Relaxed structures: SnGe2Si

The Ge and Sn atoms of SnGe2Si were arranged in different patterns on the sites that they share. All patterns used one cell of 8 atoms with 6 of these sites, and the atoms and the lattice relaxed.

SnGe2Si (Cm), Cm order with 62% unlike pairs, relaxed in PBE:
{"group": "Cm", "cell": {"a": 13.864, "b": 4.174, "c": 7.241, "beta": 99.95}, "sites": [["Ge", "2a", 0.0061, 0, 0.9941], ["Ge", "2a", 0.0066, 0.5, 0.5118], ["Ge", "2a", 0.2372, 0.5, 0.246], ["Ge", "2a", 0.4478, 0, 0.8157], ["Si", "2a", 0.1836, 0, 0.0703], ["Si", "2a", 0.1837, 0.5, 0.5505], ["Sn", "2a", 0.2509, 0, 0.7492], ["Sn", "2a", 0.434, 0.5, 0.3124]]}

SnGe2Si (Cm), R3m order with 75% unlike pairs, relaxed in PBE:
{"group": "Cm", "cell": {"a": 7.236, "b": 4.177, "c": 7.267, "beta": 109.37}, "sites": [["Ge", "2a", 0.1107, 0.5, 0.8591], ["Ge", "2a", 0.4894, 0, 0.4958], ["Si", "2a", 0.1205, 0, 0.389], ["Sn", "2a", 0.4928, 0.5, 0.0058]]}

SnGe2Si (Cm), Cm order with 50% unlike pairs, relaxed in PBE:
{"group": "Cm", "cell": {"a": 13.837, "b": 4.176, "c": 7.253, "beta": 99.91}, "sites": [["Ge", "2a", 0.0004, 0, 0.0036], ["Ge", "2a", 0.249, 0, 0.765], ["Ge", "2a", 0.4332, 0, 0.8341], ["Ge", "2a", 0.4418, 0.5, 0.3071], ["Si", "2a", 0.1795, 0, 0.0548], ["Si", "2a", 0.1957, 0.5, 0.5893], ["Sn", "2a", 0.004, 0.5, 0.515], ["Sn", "2a", 0.2462, 0.5, 0.2539]]}

SnGe2Si (Cm), R3m order with 25% unlike pairs, relaxed in PBE:
{"group": "Cm", "cell": {"a": 7.26, "b": 4.193, "c": 7.245, "beta": 109.48}, "sites": [["Ge", "2a", 0.1205, 0.5, 0.8889], ["Ge", "2a", 0.4926, 0.5, 0.005], ["Si", "2a", 0.111, 0, 0.3603], ["Sn", "2a", 0.4894, 0, 0.4955]]}
